Orthorhombic HfZrSi2 from first principles

This crystal was derived from HfZrGa2 (Amm2) by replacing Ga by Si.

The geometry is from r2SCAN (our DFT code, 500 eV cutoff) under symmetry constraints. Values from PBEsol (our DFT code) follow a separate relaxation.

Computing times, on virtual CPUs of a shared AMD EPYC server
Method | k-points | One run
r2SCAN (our DFT code) | 9×10×10 | 53 s on 1 CPU
PBEsol (our DFT code) | 9×10×10 | 29 s on 1 CPU
TASK (VASP) | 9×10×10 | not given
MS2 (GPAW) | 9×10×10 | not given
HSE06 (our DFT code) | 7×8×8 | 1.9 min on 2 CPUs
One run is the wall time to compute the 4-atom cell from scratch, at fixed geometry with those k-points, plus any analysis of its bands, orbitals and charges, which differs between methods.

The plasma energy is the unscreened one, from the bands' slopes on the Fermi surface, which was sampled on a fine grid of its own, and not on the k-mesh. It is not the plasmon's energy, which is shifted by transitions between bands. Among metals that have been measured, Drude fits to optical data mostly come within 10% of such values for simple and noble metals. They are up to about 40% lower for transition metals and their compounds, and lower still for strongly correlated ones. The mean over directions is a root mean square. Spin-orbit coupling can matter with Hf: in tests on metals with 5d elements, it lowered the plasma energy by 5% typically and 17% at most. The resistivity is only the part that phonons cause in a perfect, ordered crystal, by the Boltzmann equation with harmonic phonons and no thermal expansion. In tests, half of 74 compounds measured 1.1 to 2 times r2SCAN's value, or 1.2 to 2.1 times PBEsol's, in part from their defects. A quarter measured more, carbides often several times as much, and a few about a third less than was computed. Spin-orbit coupling is left out, and can matter with Hf: in tests with Ta, W, Re, Ir and Pt, leaving it out put the resistivity 4 to 36% low. The mean over directions is the inverse of the mean conductivity, and is near a polycrystal's value.

The crystal is orthorhombic (Amm2). Its primitive cell in extended XYZ format, in Å:
4
Lattice="3.7363 0 0 0 1.8697 4.9361 0 -1.8697 4.9361" pbc="T T T"
Si 0 0 2.742
Si 1.868 0 4.295
Zr 1.868 0 7.014
Hf 0 0 0.016

Method | Formation energy (eV/atom) | Volume per atom (Å³) | Resistivity from phonons at 300 K (mean over directions), in μΩ cm | Drude plasma energy (mean over directions), in eV
r2SCAN | −0.919 | 17.24 | 13.0 | 3.68
PBEsol | −0.963 | 16.93 | 11.9 | 3.63

It has no band gap in r2SCAN, and the states at the Fermi level are mainly Zr d and Hf d. It has none in HSE06 either.

At 0 K, r2SCAN finds no imaginary vibration in a supercell of 256 atoms.